Relaxed structures from a DFT study of Au on Mo's site in MoS2 (P63/mmc)

They can include metastable forms and reference structures, such as a clean host or a free molecule. Learned potentials proposed many of the starting structures, and made any amorphous part.

A periodic cell (AuMo37S76, charge +1), relaxed in r2SCAN+rVV10:
114
Lattice="-11.1062 -8.2442 0 1.5866 -13.7404 0 -3.1732 -5.4962 12.4361" pbc="T T T"
S -9.534 -18.178 1.517
S -4.763 -15.579 1.546
S -7.922 -15.518 1.535
S -9.531 -12.818 1.549
S -6.349 -12.825 1.55
S -7.91 -10.102 1.543
S -4.757 -10.089 1.547
S -9.406 -7.412 1.524
S -6.29 -7.351 1.535
S -0.009 -7.295 1.54
S -4.765 -4.583 1.546
S -1.602 -4.58 1.546
S -6.34 -18.323 1.562
S -1.612 -15.592 1.557
S -0.064 -12.856 1.563
S -3.201 -12.835 1.552
S -11.122 -10.088 1.56
S -1.601 -10.081 1.559
S -3.17 -7.331 1.552
Mo -6.247 -20.208 3.107
Au -9.048 -19.876 3.098
Mo -4.754 -17.403 3.109
Mo -7.929 -17.299 3.105
Mo -3.193 -14.666 3.111
Mo -0.038 -14.666 3.115
Mo -9.518 -14.638 3.108
Mo -6.339 -14.65 3.109
Mo -11.125 -11.916 3.11
Mo -7.933 -11.917 3.109
Mo -4.774 -11.913 3.11
Mo -1.62 -11.934 3.115
Mo -9.504 -9.254 3.11
Mo -6.329 -9.171 3.109
Mo -3.184 -9.167 3.11
Mo -0.074 -9.096 3.107
Mo -4.748 -6.411 3.109
Mo -1.589 -6.402 3.109
Mo -3.188 -3.681 3.11
S -7.83 -21.147 4.685
S -6.343 -18.324 4.651
S -3.179 -18.323 4.672
S -9.535 -18.186 4.687
S -4.765 -15.581 4.673
S -1.615 -15.596 4.666
S -11.115 -15.54 4.677
S -7.924 -15.522 4.68
S -0.074 -12.863 4.672
S -9.531 -12.819 4.669
S -6.35 -12.827 4.669
S -3.206 -12.836 4.671
S -11.121 -10.09 4.663
S -7.911 -10.102 4.676
S -4.758 -10.089 4.673
S -1.6 -10.078 4.663
S -6.292 -7.35 4.682
S -3.169 -7.331 4.667
S -1.602 -4.581 4.673
S -11.107 -22.9 7.77
S -9.519 -20.151 7.769
S -6.344 -20.152 7.772
S -11.106 -17.403 7.772
S -7.931 -17.402 7.771
S -4.758 -17.405 7.773
S -1.586 -17.404 7.774
S -12.693 -14.655 7.774
S -9.518 -14.656 7.773
S -6.344 -14.656 7.773
S -3.172 -14.656 7.771
S -11.107 -11.907 7.773
S -7.932 -11.907 7.772
S -4.759 -11.908 7.771
S -1.587 -11.907 7.769
S -9.519 -9.159 7.772
S -6.346 -9.16 7.773
S -3.173 -9.16 7.772
S -4.758 -6.412 7.774
Mo -9.521 -23.816 9.327
Mo -11.107 -21.068 9.324
Mo -7.933 -21.068 9.327
Mo -12.694 -18.321 9.327
Mo -9.519 -18.32 9.326
Mo -6.345 -18.321 9.327
Mo -3.173 -18.322 9.33
Mo -11.106 -15.572 9.327
Mo -7.932 -15.572 9.328
Mo -4.759 -15.574 9.327
Mo -1.586 -15.572 9.328
Mo -12.693 -12.824 9.329
Mo -9.519 -12.824 9.326
Mo -6.346 -12.825 9.327
Mo -3.173 -12.824 9.326
Mo -7.933 -10.076 9.328
Mo -4.76 -10.077 9.327
Mo -6.345 -7.329 9.328
Mo -3.174 -7.329 9.328
S -11.105 -22.897 10.882
S -7.933 -22.899 10.882
S -12.692 -20.152 10.881
S -9.519 -20.151 10.88
S -6.345 -20.151 10.883
S -11.106 -17.404 10.881
S -7.932 -17.404 10.882
S -4.759 -17.405 10.885
S -1.586 -17.403 10.885
S -12.692 -14.656 10.882
S -9.519 -14.655 10.882
S -6.345 -14.656 10.882
S -3.173 -14.655 10.882
S -11.104 -11.907 10.883
S -7.932 -11.907 10.882
S -4.759 -11.908 10.882
S -6.346 -9.16 10.883
S -3.174 -9.16 10.882
S -4.76 -6.412 10.886

A periodic cell (AuMo17S36, charge -3), relaxed in r2SCAN+rVV10:
54
Lattice="9.5196 0 0 4.7598 8.2442 0 0 0 12.4361" pbc="T T T"
S 1.675 0.851 1.533
S 4.709 0.921 1.524
S 7.857 0.906 1.465
S 6.264 3.696 1.464
S 9.484 3.761 1.457
S 7.908 6.44 1.504
S 11.081 6.437 1.454
S 3.106 3.63 1.575
S 4.762 6.471 1.572
Mo 6.297 1.875 3.006
Mo 7.863 4.603 2.996
Mo 4.719 4.593 3.075
Mo 11.052 4.679 3.059
Mo 6.42 7.314 3.145
Mo 9.54 7.305 3.059
Mo 12.599 7.299 3.062
Mo 3.193 1.774 3.161
Au 9.889 1.668 3.623
S 4.872 0.906 4.617
S 7.867 0.901 4.618
S 3.12 3.684 4.636
S 6.321 3.675 4.584
S 9.471 3.778 4.617
S 7.982 6.329 4.623
S 4.734 6.437 4.623
S 11.088 6.431 4.668
S 2.02 0.64 4.982
S 3.165 1.826 7.8
S 6.325 1.821 7.795
S 9.506 1.82 7.779
S 4.742 4.57 7.787
S 7.908 4.57 7.793
S 11.079 4.571 7.786
S 6.322 7.307 7.796
S 9.497 7.319 7.79
S 12.67 7.321 7.786
Mo 1.571 0.902 9.342
Mo 7.921 0.913 9.346
Mo 3.152 3.666 9.349
Mo 6.324 3.652 9.349
Mo 9.501 3.654 9.349
Mo 4.738 6.401 9.348
Mo 4.751 0.901 9.357
Mo 7.914 6.408 9.354
Mo 11.086 6.4 9.35
S 3.15 1.821 10.909
S 6.337 1.82 10.917
S 9.505 1.818 10.904
S 4.739 4.571 10.913
S 7.912 4.567 10.909
S 11.078 4.57 10.913
S 6.32 7.322 10.911
S 9.503 7.313 10.916
S 12.673 7.325 10.91

A periodic cell (AuMo17S36, charge -3), relaxed in r2SCAN+rVV10:
54
Lattice="9.5196 0 0 4.7598 8.2442 0 0 0 12.4361" pbc="T T T"
S 1.86 0.744 1.302
S 9.503 4.011 1.442
S 7.973 6.475 1.546
S 4.849 0.985 1.553
S 3.166 3.728 1.561
S 6.378 3.718 1.634
S 4.733 6.452 1.585
S 11.167 6.581 1.586
S 8.036 1.042 1.724
Au 9.912 2.218 2.856
Mo 3.223 1.826 3.065
Mo 4.75 4.627 3.133
Mo 11.073 4.732 3.092
Mo 6.374 7.306 3.069
Mo 9.531 7.424 3.135
Mo 6.306 1.883 3.201
Mo 7.912 4.748 3.178
Mo 12.71 7.366 3.199
S 1.518 0.968 4.525
S 3.124 3.695 4.626
S 4.725 0.98 4.718
S 6.346 3.745 4.701
S 4.79 6.448 4.691
S 11.096 6.476 4.71
S 7.92 6.551 4.705
S 7.83 0.913 4.835
S 9.466 3.962 4.801
S 3.171 1.816 7.76
S 6.352 1.822 7.761
S 9.523 1.827 7.767
S 4.759 4.572 7.762
S 7.934 4.571 7.765
S 11.111 4.569 7.764
S 6.343 7.326 7.767
S 9.52 7.323 7.76
S 12.698 7.327 7.753
Mo 1.59 0.91 9.331
Mo 4.76 0.912 9.323
Mo 7.941 0.908 9.32
Mo 3.182 3.648 9.322
Mo 6.347 3.658 9.325
Mo 9.525 3.662 9.324
Mo 4.757 6.408 9.322
Mo 7.933 6.407 9.319
Mo 11.113 6.413 9.316
S 3.176 1.818 10.889
S 6.353 1.82 10.886
S 9.519 1.828 10.889
S 4.761 4.572 10.885
S 7.931 4.572 10.872
S 11.115 4.576 10.876
S 6.346 7.314 10.882
S 9.52 7.319 10.88
S 12.691 7.323 10.879

A periodic cell (AuMo17S36, charge -2, atomic moments summing to 0.9 μB), relaxed in r2SCAN+rVV10:
54
Lattice="9.5196 0 0 4.7598 8.2442 0 0 0 12.4361" pbc="T T T"
S 1.808 0.731 1.405
S 7.831 0.831 1.389
S 4.758 0.884 1.501
S 6.379 3.68 1.524
S 4.798 6.382 1.497
S 8.012 6.357 1.495
S 11.11 6.354 1.516
S 3.144 3.621 1.586
S 9.505 3.639 1.676
Mo 6.343 1.823 3.006
Mo 6.448 7.238 3.029
Mo 12.698 7.291 2.996
Mo 3.247 1.75 3.118
Mo 4.772 4.558 3.072
Mo 7.905 4.65 3.147
Mo 9.561 7.306 3.077
Mo 11.095 4.616 3.154
Au 9.988 1.99 3.363
S 8.039 0.955 4.479
S 4.89 0.897 4.627
S 6.347 3.625 4.621
S 4.786 6.426 4.573
S 11.181 6.47 4.639
S 3.206 3.646 4.65
S 7.971 6.442 4.672
S 1.846 0.729 4.755
S 9.477 4.027 4.904
S 3.175 1.832 7.775
S 6.344 1.831 7.778
S 9.518 1.83 7.769
S 4.757 4.582 7.773
S 7.926 4.585 7.771
S 11.104 4.586 7.768
S 6.343 7.328 7.779
S 9.516 7.33 7.775
S 12.691 7.334 7.773
Mo 1.591 0.92 9.33
Mo 4.763 0.922 9.336
Mo 7.935 0.921 9.333
Mo 3.172 3.669 9.328
Mo 6.348 3.668 9.332
Mo 9.521 3.671 9.321
Mo 4.76 6.417 9.33
Mo 7.932 6.414 9.332
Mo 11.11 6.417 9.329
S 3.169 1.832 10.89
S 6.349 1.831 10.896
S 9.518 1.836 10.882
S 4.754 4.579 10.886
S 7.935 4.577 10.884
S 11.1 4.579 10.884
S 6.345 7.33 10.889
S 9.518 7.327 10.889
S 12.69 7.332 10.891

A periodic cell (AuMo17S36, charge -2, atomic moments summing to 0.8 μB), relaxed in r2SCAN+rVV10:
54
Lattice="9.5196 0 0 4.7598 8.2442 0 0 0 12.4361" pbc="T T T"
S 9.437 3.966 1.367
S 1.68 0.856 1.519
S 4.788 0.954 1.543
S 7.925 6.5 1.507
S 11.099 6.488 1.528
S 7.901 0.948 1.587
S 3.152 3.699 1.556
S 6.319 3.684 1.554
S 4.74 6.47 1.581
Au 9.964 2.124 3.034
Mo 3.21 1.82 3.096
Mo 6.301 1.856 3.123
Mo 4.739 4.618 3.103
Mo 7.878 4.718 3.053
Mo 11.069 4.698 3.078
Mo 6.395 7.286 3.139
Mo 12.642 7.347 3.128
Mo 9.507 7.368 3.102
S 3.135 3.696 4.627
S 6.344 3.706 4.637
S 9.468 3.788 4.611
S 4.744 0.947 4.678
S 7.836 0.902 4.712
S 4.732 6.447 4.661
S 7.958 6.435 4.692
S 11.085 6.459 4.671
S 1.717 0.791 4.783
S 6.349 1.838 7.749
S 3.174 1.838 7.751
S 9.519 1.841 7.753
S 4.758 4.587 7.751
S 7.934 4.585 7.755
S 11.103 4.587 7.752
S 6.344 7.333 7.752
S 9.519 7.338 7.752
S 12.693 7.339 7.75
Mo 1.589 0.926 9.307
Mo 4.765 0.927 9.309
Mo 7.936 0.927 9.309
Mo 3.174 3.672 9.309
Mo 6.346 3.672 9.308
Mo 9.522 3.675 9.314
Mo 4.76 6.421 9.311
Mo 7.936 6.422 9.308
Mo 11.111 6.424 9.309
S 3.174 1.837 10.867
S 6.349 1.837 10.869
S 9.52 1.838 10.869
S 4.758 4.587 10.868
S 7.928 4.588 10.866
S 11.108 4.59 10.867
S 6.345 7.336 10.862
S 9.522 7.333 10.866
S 12.693 7.338 10.869

A periodic cell (AuMo17S36, charge -2, atomic moments summing to 0.8 μB), relaxed in r2SCAN+rVV10:
54
Lattice="9.5196 0 0 4.7598 8.2442 0 0 0 12.4361" pbc="T T T"
S 1.724 0.796 1.44
S 9.547 3.893 1.415
S 4.867 0.892 1.521
S 4.791 6.308 1.518
S 7.986 6.383 1.53
S 11.165 6.402 1.545
S 3.178 3.611 1.554
S 6.455 3.588 1.601
S 8.142 0.897 1.735
Mo 3.247 1.737 3.047
Mo 6.369 7.237 3.034
Mo 4.806 4.504 3.096
Mo 8.023 4.631 3.145
Mo 11.104 4.596 3.1
Mo 12.747 7.199 3.128
Mo 9.563 7.331 3.084
Mo 6.391 1.739 3.153
Au 9.352 2.152 3.575
S 1.606 0.862 4.579
S 3.176 3.59 4.615
S 4.826 6.323 4.64
S 7.94 6.475 4.646
S 4.771 0.884 4.669
S 6.404 3.622 4.659
S 11.148 6.411 4.657
S 7.785 0.69 4.871
S 9.557 4.05 4.891
S 3.174 1.83 7.805
S 6.345 1.828 7.804
S 9.523 1.835 7.801
S 4.762 4.579 7.807
S 7.929 4.586 7.81
S 11.115 4.583 7.81
S 6.345 7.329 7.808
S 9.521 7.328 7.809
S 12.698 7.325 7.809
Mo 1.591 0.917 9.364
Mo 4.763 0.919 9.364
Mo 7.938 0.92 9.357
Mo 3.18 3.664 9.363
Mo 6.35 3.661 9.362
Mo 9.525 3.671 9.36
Mo 4.766 6.412 9.368
Mo 7.934 6.418 9.367
Mo 11.114 6.415 9.366
S 3.174 1.83 10.924
S 6.353 1.825 10.923
S 9.521 1.835 10.916
S 4.766 4.574 10.924
S 7.933 4.578 10.917
S 11.109 4.58 10.92
S 6.346 7.33 10.925
S 9.523 7.327 10.924
S 12.696 7.334 10.924

A periodic cell (AuMo37S76, atomic moments summing to 0.8 μB), relaxed in r2SCAN+rVV10:
114
Lattice="-11.1062 -8.2442 0 1.5866 -13.7404 0 -3.1732 -5.4962 12.4361" pbc="T T T"
S -1.652 -15.581 1.541
S -3.234 -12.802 1.54
S -0.187 -12.849 1.475
S -11.116 -10.056 1.546
S -7.876 -10.1 1.54
S -9.31 -7.389 1.461
S -6.279 -7.314 1.538
S -6.383 -18.264 1.6
S -7.953 -15.539 1.601
S -4.788 -15.547 1.569
S -9.531 -12.797 1.569
S -6.365 -12.804 1.567
S -4.744 -10.051 1.57
S -1.586 -10.006 1.597
S -3.159 -7.285 1.572
S -0.002 -7.29 1.596
S -4.775 -4.549 1.571
S -1.594 -4.546 1.564
S -9.537 -18.293 1.671
Au -9.503 -20.658 2.959
Mo -6.22 -20.119 3.106
Mo -4.771 -17.367 3.135
Mo -0.094 -14.661 3.081
Mo -9.529 -14.601 3.149
Mo -6.356 -14.613 3.133
Mo -3.201 -14.628 3.119
Mo -11.115 -11.87 3.114
Mo -7.938 -11.887 3.126
Mo -4.783 -11.887 3.125
Mo -1.716 -11.841 3.115
Mo -9.429 -9.182 3.078
Mo -6.326 -9.142 3.116
Mo -3.178 -9.11 3.137
Mo -4.739 -6.381 3.128
Mo -1.587 -6.355 3.134
Mo -3.185 -3.633 3.122
Mo -7.952 -17.331 3.2
Mo -0.034 -9.081 3.194
S -7.844 -21.042 4.603
S -0.067 -12.755 4.591
S -11.114 -10.014 4.632
S -6.345 -18.293 4.694
S -3.177 -18.288 4.684
S -11.127 -15.486 4.713
S -7.931 -15.487 4.712
S -4.773 -15.541 4.688
S -1.619 -15.546 4.678
S -9.54 -12.766 4.691
S -6.362 -12.791 4.692
S -3.221 -12.805 4.696
S -7.909 -10.061 4.68
S -4.761 -10.052 4.682
S -1.619 -10.033 4.702
S -6.299 -7.317 4.693
S -3.167 -7.281 4.694
S -1.592 -4.525 4.684
S -9.534 -18.133 4.784
S -11.107 -22.898 7.776
S -9.519 -20.151 7.774
S -6.347 -20.152 7.773
S -11.106 -17.403 7.775
S -7.931 -17.401 7.773
S -4.757 -17.402 7.778
S -1.584 -17.404 7.78
S -12.692 -14.655 7.779
S -9.518 -14.656 7.776
S -6.343 -14.654 7.778
S -3.169 -14.655 7.779
S -11.106 -11.907 7.777
S -7.931 -11.908 7.776
S -4.758 -11.908 7.778
S -1.585 -11.909 7.776
S -9.52 -9.158 7.773
S -6.346 -9.161 7.775
S -3.172 -9.159 7.777
S -4.758 -6.41 7.778
Mo -9.52 -23.815 9.33
Mo -11.105 -21.068 9.334
Mo -7.934 -21.068 9.331
Mo -12.692 -18.321 9.332
Mo -9.519 -18.319 9.328
Mo -6.347 -18.319 9.329
Mo -3.172 -18.321 9.335
Mo -11.105 -15.574 9.331
Mo -7.931 -15.572 9.332
Mo -4.757 -15.57 9.333
Mo -1.585 -15.572 9.336
Mo -12.692 -12.824 9.335
Mo -9.518 -12.824 9.332
Mo -6.345 -12.824 9.333
Mo -3.172 -12.825 9.334
Mo -7.934 -10.076 9.33
Mo -4.76 -10.077 9.332
Mo -6.347 -7.329 9.329
Mo -3.173 -7.329 9.333
S -11.105 -22.899 10.891
S -7.933 -22.899 10.886
S -12.691 -20.152 10.89
S -9.518 -20.15 10.887
S -6.346 -20.151 10.884
S -11.104 -17.405 10.886
S -7.932 -17.403 10.886
S -4.762 -17.402 10.886
S -1.585 -17.404 10.893
S -12.69 -14.659 10.887
S -9.517 -14.656 10.886
S -6.344 -14.654 10.889
S -3.17 -14.656 10.893
S -11.102 -11.905 10.886
S -7.931 -11.905 10.887
S -4.758 -11.907 10.889
S -6.347 -9.16 10.886
S -3.172 -9.161 10.888
S -4.762 -6.414 10.887

A periodic cell (AuMo17S36, atomic moments summing to 0.8 μB), relaxed in r2SCAN+rVV10:
54
Lattice="9.5196 0 0 4.7598 8.2442 0 0 0 12.4361" pbc="T T T"
S 1.886 0.743 1.34
S 7.729 0.897 1.382
S 4.793 0.92 1.526
S 4.737 6.43 1.529
S 7.988 6.352 1.532
S 11.085 6.402 1.546
S 3.09 3.677 1.579
S 6.29 3.728 1.561
S 9.466 3.675 1.634
Au 9.697 1.452 2.777
Mo 6.434 7.308 3.04
Mo 3.185 1.792 3.082
Mo 6.275 1.916 3.08
Mo 4.704 4.614 3.104
Mo 9.533 7.331 3.106
Mo 12.645 7.372 3.059
Mo 7.849 4.62 3.17
Mo 11.02 4.633 3.167
S 8.012 1.073 4.491
S 4.773 0.931 4.646
S 4.747 6.49 4.606
S 1.766 0.814 4.71
S 3.117 3.656 4.652
S 6.26 3.708 4.689
S 7.924 6.46 4.684
S 11.131 6.487 4.664
S 9.472 3.859 4.769
S 3.175 1.831 7.737
S 6.351 1.83 7.732
S 9.524 1.829 7.738
S 4.756 4.582 7.732
S 7.933 4.578 7.734
S 11.107 4.581 7.733
S 6.346 7.327 7.74
S 9.524 7.327 7.733
S 12.694 7.332 7.733
Mo 1.593 0.917 9.294
Mo 4.767 0.918 9.287
Mo 7.94 0.919 9.292
Mo 3.176 3.668 9.288
Mo 6.348 3.668 9.285
Mo 9.525 3.666 9.288
Mo 4.762 6.414 9.288
Mo 7.939 6.412 9.287
Mo 11.111 6.414 9.289
S 3.181 1.834 10.841
S 6.346 1.836 10.838
S 9.523 1.831 10.849
S 4.758 4.579 10.843
S 7.934 4.576 10.842
S 11.105 4.579 10.845
S 6.348 7.319 10.841
S 9.522 7.325 10.842
S 12.693 7.325 10.843

A periodic cell (AuMo17S36, atomic moments summing to 0.8 μB), relaxed in r2SCAN+rVV10:
54
Lattice="9.5196 0 0 4.7598 8.2442 0 0 0 12.4361" pbc="T T T"
S 7.859 0.834 1.546
S 1.623 0.874 1.538
S 9.529 3.842 1.538
S 7.926 6.466 1.521
S 11.062 6.456 1.498
S 4.712 0.932 1.554
S 3.155 3.673 1.571
S 6.347 3.675 1.57
S 4.757 6.409 1.557
Mo 3.157 1.825 3.112
Mo 6.267 1.802 3.115
Au 9.057 2.114 3.112
Mo 4.751 4.586 3.114
Mo 7.921 4.72 3.115
Mo 11.138 4.698 3.113
Mo 12.644 7.23 3.112
Mo 6.347 7.294 3.112
Mo 9.494 7.353 3.114
S 7.86 0.835 4.679
S 1.616 0.876 4.682
S 4.712 0.931 4.675
S 3.155 3.672 4.655
S 6.347 3.674 4.659
S 9.531 3.845 4.691
S 4.759 6.409 4.668
S 7.924 6.467 4.706
S 11.066 6.457 4.729
S 3.175 1.823 7.779
S 6.35 1.821 7.779
S 9.524 1.823 7.779
S 4.764 4.568 7.779
S 7.935 4.571 7.782
S 11.111 4.571 7.781
S 6.349 7.319 7.78
S 9.522 7.322 7.782
S 12.698 7.319 7.781
Mo 1.594 0.909 9.335
Mo 4.765 0.912 9.334
Mo 7.941 0.91 9.334
Mo 3.181 3.656 9.335
Mo 6.353 3.656 9.334
Mo 9.527 3.658 9.334
Mo 4.769 6.404 9.334
Mo 7.939 6.408 9.334
Mo 11.114 6.407 9.333
S 3.176 1.822 10.889
S 6.35 1.821 10.889
S 9.524 1.823 10.889
S 4.765 4.568 10.889
S 7.935 4.571 10.886
S 11.111 4.571 10.886
S 6.349 7.318 10.888
S 9.523 7.321 10.886
S 12.698 7.318 10.886

A periodic cell (AuMo37S76, atomic moments summing to 0.9 μB), relaxed in r2SCAN+rVV10:
114
Lattice="-11.1062 -8.2442 0 1.5866 -13.7404 0 -3.1732 -5.4962 12.4361" pbc="T T T"
S -9.526 -18.181 1.529
S -4.796 -15.586 1.55
S -1.647 -15.587 1.54
S -7.954 -15.521 1.536
S -0.117 -12.895 1.533
S -9.541 -12.801 1.546
S -6.369 -12.824 1.547
S -3.252 -12.844 1.531
S -7.914 -10.1 1.548
S -4.765 -10.079 1.545
S -9.41 -7.387 1.542
S -6.309 -7.347 1.545
S -3.182 -7.321 1.548
S -0.033 -7.256 1.532
S -4.784 -4.584 1.548
S -6.374 -18.338 1.565
S -11.115 -10.059 1.563
S -1.617 -10.065 1.566
S -1.615 -4.557 1.551
Mo -6.3 -20.203 3.107
Au -10.022 -19.861 3.11
Mo -4.781 -17.415 3.108
Mo -7.91 -17.312 3.107
Mo -3.224 -14.662 3.108
Mo -0.065 -14.73 3.108
Mo -9.545 -14.62 3.108
Mo -6.37 -14.649 3.108
Mo -11.124 -11.894 3.107
Mo -7.942 -11.915 3.108
Mo -4.793 -11.911 3.108
Mo -1.727 -11.941 3.109
Mo -9.476 -9.18 3.107
Mo -6.333 -9.174 3.108
Mo -3.197 -9.151 3.108
Mo -0.05 -9.029 3.108
Mo -4.753 -6.413 3.108
Mo -1.609 -6.382 3.108
Mo -3.211 -3.661 3.108
S -6.374 -18.338 4.649
S -1.617 -10.064 4.65
S -7.826 -21.125 4.67
S -3.197 -18.325 4.668
S -9.525 -18.178 4.688
S -4.797 -15.586 4.666
S -1.647 -15.588 4.676
S -11.139 -15.5 4.684
S -7.954 -15.521 4.679
S -0.119 -12.895 4.685
S -9.542 -12.801 4.669
S -6.369 -12.824 4.669
S -3.253 -12.845 4.685
S -11.114 -10.059 4.652
S -7.914 -10.099 4.667
S -4.765 -10.079 4.671
S -6.31 -7.347 4.67
S -3.182 -7.321 4.668
S -1.614 -4.557 4.664
S -11.106 -22.902 7.771
S -9.518 -20.153 7.765
S -6.343 -20.153 7.766
S -11.107 -17.401 7.769
S -7.932 -17.403 7.769
S -4.757 -17.405 7.771
S -1.583 -17.404 7.775
S -12.692 -14.653 7.774
S -9.519 -14.655 7.773
S -6.345 -14.656 7.772
S -3.172 -14.657 7.772
S -11.105 -11.908 7.773
S -7.933 -11.908 7.771
S -4.76 -11.907 7.771
S -1.588 -11.907 7.769
S -9.518 -9.162 7.767
S -6.346 -9.159 7.769
S -3.172 -9.158 7.77
S -4.757 -6.41 7.772
Mo -9.517 -23.817 9.326
Mo -11.105 -21.068 9.323
Mo -7.931 -21.069 9.321
Mo -12.693 -18.32 9.325
Mo -9.519 -18.321 9.322
Mo -6.345 -18.322 9.324
Mo -3.171 -18.32 9.329
Mo -11.106 -15.572 9.328
Mo -7.932 -15.572 9.326
Mo -4.759 -15.572 9.327
Mo -1.586 -15.572 9.329
Mo -12.69 -12.824 9.332
Mo -9.518 -12.824 9.328
Mo -6.346 -12.824 9.326
Mo -3.173 -12.823 9.326
Mo -7.932 -10.076 9.325
Mo -4.759 -10.075 9.325
Mo -6.345 -7.328 9.325
Mo -3.171 -7.327 9.327
S -11.104 -22.898 10.881
S -7.931 -22.9 10.88
S -12.691 -20.151 10.879
S -9.517 -20.152 10.877
S -6.346 -20.153 10.879
S -11.105 -17.406 10.88
S -7.933 -17.405 10.878
S -4.761 -17.404 10.882
S -1.584 -17.404 10.886
S -12.691 -14.657 10.886
S -9.518 -14.656 10.883
S -6.346 -14.656 10.882
S -3.174 -14.654 10.883
S -11.103 -11.907 10.886
S -7.931 -11.906 10.882
S -4.76 -11.906 10.881
S -6.345 -9.159 10.88
S -3.172 -9.159 10.881
S -4.76 -6.412 10.883

A periodic cell (AuMo17S36, charge +1), relaxed in HSE06:
54
Lattice="9.5196 0 0 4.7598 8.2442 0 0 0 12.4361" pbc="T T T"
S 1.788 0.794 1.523
S 4.789 0.9 1.55
S 9.473 3.794 1.539
S 7.968 6.403 1.523
S 7.894 0.979 1.594
S 3.119 3.647 1.589
S 6.282 3.707 1.561
S 4.747 6.44 1.589
S 11.101 6.426 1.561
Au 9.637 1.357 3.129
Mo 3.232 1.792 3.113
Mo 6.268 1.905 3.111
Mo 4.712 4.598 3.108
Mo 7.847 4.623 3.101
Mo 11.01 4.619 3.1
Mo 6.465 7.254 3.113
Mo 9.53 7.317 3.108
Mo 12.631 7.329 3.11
S 7.878 0.968 4.639
S 3.115 3.651 4.624
S 4.745 6.434 4.632
S 1.798 0.786 4.715
S 4.791 0.897 4.67
S 6.287 3.709 4.652
S 9.474 3.775 4.654
S 7.975 6.39 4.691
S 11.098 6.416 4.651
S 3.175 1.842 7.796
S 6.345 1.843 7.795
S 9.521 1.842 7.793
S 4.755 4.591 7.795
S 7.931 4.59 7.795
S 11.104 4.591 7.792
S 6.345 7.335 7.797
S 9.52 7.338 7.795
S 12.691 7.339 7.793
Mo 1.59 0.929 9.328
Mo 4.764 0.929 9.329
Mo 7.938 0.93 9.327
Mo 3.174 3.678 9.328
Mo 6.347 3.679 9.328
Mo 9.522 3.678 9.327
Mo 4.76 6.426 9.328
Mo 7.936 6.424 9.328
Mo 11.109 6.425 9.328
S 3.173 1.842 10.861
S 6.347 1.842 10.861
S 9.52 1.842 10.861
S 4.755 4.591 10.862
S 7.932 4.589 10.86
S 11.104 4.59 10.862
S 6.345 7.336 10.86
S 9.521 7.336 10.861
S 12.69 7.34 10.862

A periodic cell (AuMo17S36, net moment 1 μB), relaxed in HSE06:
54
Lattice="9.5196 0 0 4.7598 8.2442 0 0 0 12.4361" pbc="T T T"
S 1.761 0.818 1.543
S 4.777 0.871 1.524
S 7.973 6.378 1.533
S 7.827 0.917 1.574
S 3.143 3.653 1.593
S 6.316 3.682 1.574
S 9.487 3.739 1.56
S 4.753 6.423 1.589
S 11.082 6.382 1.564
Au 9.558 1.296 3.101
Mo 3.272 1.797 3.108
Mo 6.241 1.863 3.11
Mo 4.74 4.583 3.11
Mo 7.874 4.609 3.113
Mo 11.058 4.593 3.114
Mo 6.466 7.246 3.107
Mo 9.519 7.299 3.11
Mo 12.61 7.289 3.107
S 7.833 0.922 4.636
S 3.146 3.651 4.629
S 6.314 3.681 4.648
S 4.753 6.424 4.627
S 1.754 0.823 4.667
S 4.774 0.87 4.694
S 9.488 3.748 4.671
S 7.972 6.383 4.687
S 11.084 6.386 4.655
S 3.173 1.823 7.795
S 6.345 1.823 7.794
S 9.519 1.822 7.792
S 4.757 4.572 7.793
S 7.931 4.569 7.793
S 11.104 4.569 7.791
S 6.345 7.316 7.795
S 9.52 7.318 7.795
S 12.691 7.319 7.793
Mo 1.589 0.909 9.327
Mo 4.763 0.909 9.328
Mo 7.937 0.91 9.327
Mo 3.174 3.659 9.327
Mo 6.348 3.659 9.328
Mo 9.522 3.658 9.327
Mo 4.761 6.405 9.327
Mo 7.936 6.403 9.327
Mo 11.109 6.403 9.327
S 3.173 1.823 10.86
S 6.346 1.823 10.861
S 9.519 1.822 10.862
S 4.757 4.571 10.862
S 7.932 4.569 10.861
S 11.104 4.569 10.862
S 6.345 7.316 10.86
S 9.52 7.316 10.86
S 12.69 7.318 10.861

A periodic cell (AuMo17S36, charge -2, net moment 1 μB), relaxed in HSE06:
54
Lattice="9.5196 0 0 4.7598 8.2442 0 0 0 12.4361" pbc="T T T"
S 4.763 0.879 1.496
S 7.969 6.397 1.547
S 1.727 0.878 1.569
S 7.797 0.907 1.572
S 3.166 3.669 1.586
S 6.345 3.68 1.584
S 9.502 3.735 1.557
S 4.759 6.417 1.59
S 11.074 6.388 1.557
Au 9.51 1.26 3.11
Mo 3.294 1.826 3.109
Mo 6.206 1.844 3.111
Mo 4.756 4.587 3.108
Mo 7.922 4.62 3.107
Mo 11.1 4.603 3.109
Mo 6.452 7.252 3.109
Mo 9.512 7.321 3.108
Mo 12.603 7.259 3.108
S 1.723 0.878 4.648
S 7.795 0.908 4.644
S 3.166 3.669 4.631
S 6.347 3.682 4.633
S 4.759 6.417 4.628
S 4.758 0.875 4.723
S 9.504 3.732 4.658
S 7.969 6.395 4.669
S 11.075 6.388 4.66
S 3.174 1.83 7.793
S 6.347 1.83 7.793
S 9.519 1.831 7.789
S 4.759 4.579 7.789
S 7.934 4.576 7.788
S 11.104 4.576 7.788
S 6.345 7.323 7.792
S 9.52 7.325 7.793
S 12.692 7.325 7.791
Mo 1.589 0.916 9.327
Mo 4.763 0.916 9.329
Mo 7.938 0.917 9.328
Mo 3.175 3.666 9.327
Mo 6.35 3.666 9.327
Mo 9.522 3.665 9.328
Mo 4.762 6.411 9.327
Mo 7.936 6.409 9.327
Mo 11.109 6.409 9.328
S 3.173 1.83 10.863
S 6.348 1.83 10.864
S 9.521 1.83 10.865
S 4.759 4.578 10.865
S 7.933 4.575 10.866
S 11.104 4.575 10.867
S 6.346 7.324 10.862
S 9.52 7.322 10.863
S 12.692 7.324 10.863
